Relaxed structures: TaNbC

One point defect at a time was put into strained TaNbC: C vacancy; Nb vacancy; Ta-on-Nb antisite. The perfect cell has 24 atoms. Its lattice was held, and the atoms relaxed.

A neutral C vacancy in TaNbC (C2/m), under +1.5% of biaxial strain in the (11-20) plane, 24-atom cell, relaxed in PBE:
23
Lattice="0 0 6.206 0 -5.5052 3.103 10.0941 0 3.103" pbc="T T T"
Ta 1.217 -1.905 3.103
Nb 6.314 -1.855 3.103
C 7.593 -0.011 3.103
Ta 1.246 -4.585 4.66
Nb 6.323 -4.601 4.656
C 7.589 -2.759 4.659
C 2.503 -2.745 4.656
Nb 3.783 -0.905 4.655
Ta 8.842 -0.923 4.656
Ta 8.847 -3.677 6.206
Nb 3.823 -3.567 6.206
Ta 1.268 -1.827 6.206
Nb 6.309 -1.841 6.206
C 7.593 -0.006 6.206
Ta 1.246 -4.585 7.752
Nb 6.323 -4.601 7.756
C 7.589 -2.759 7.753
C 2.503 -2.745 7.756
Nb 3.783 -0.905 7.757
Ta 8.842 -0.923 7.756
C 2.501 -5.499 9.309
Nb 3.742 -3.664 9.309
Ta 8.848 -3.67 9.309

A neutral Nb vacancy in TaNbC (C2/m), under +1.5% of biaxial strain in the (11-20) plane, 24-atom cell, relaxed in PBE:
23
Lattice="0 0 6.206 0 -5.5052 3.103 10.0941 0 3.103" pbc="T T T"
Nb 6.349 -1.893 3.103
Ta 1.26 -1.835 3.103
C 7.561 -0.006 3.103
Nb 6.356 -4.57 4.62
C 7.617 -2.782 4.61
Ta 1.248 -4.586 4.653
C 2.491 -2.752 4.65
Nb 3.76 -0.924 4.673
Ta 8.779 -0.936 4.678
C 2.518 -5.503 6.206
Nb 3.748 -3.649 6.206
Ta 8.79 -3.645 6.206
Ta 1.235 -1.831 6.206
Nb 3.76 -0.924 7.739
Ta 8.779 -0.936 7.734
Ta 1.248 -4.586 7.759
Nb 6.356 -4.57 7.792
C 2.491 -2.752 7.762
C 7.617 -2.782 7.802
C 2.493 -5.499 9.309
C 7.625 -5.436 9.309
Nb 3.789 -3.67 9.309
Ta 8.938 -3.668 9.309

A neutral Ta-on-Nb antisite in TaNbC (C2/m), under +1.5% of biaxial strain in the (11-20) plane, 24-atom cell, relaxed in PBE:
24
Lattice="0 0 6.206 0 -5.5052 3.103 10.0941 0 3.103" pbc="T T T"
Ta 1.256 -1.829 3.103
Nb 6.322 -1.83 3.103
C 7.593 -0.001 3.103
Ta 1.254 -4.583 4.655
Nb 6.322 -4.587 4.656
C 2.504 -2.751 4.655
C 7.586 -2.75 4.66
Nb 3.776 -0.92 4.656
Ta 8.843 -0.922 4.654
C 2.506 -5.504 6.206
Nb 3.776 -3.67 6.206
Ta 8.844 -3.676 6.206
Ta 1.254 -1.83 6.206
Ta 6.317 -1.833 6.206
C 2.503 0 6.206
C 7.586 -0.009 6.206
Ta 1.254 -4.583 7.757
Nb 6.322 -4.587 7.756
C 2.504 -2.751 7.757
C 7.586 -2.75 7.752
Nb 3.776 -0.92 7.756
Ta 8.843 -0.922 7.758
Nb 3.769 -3.673 9.309
Ta 8.834 -3.675 9.309
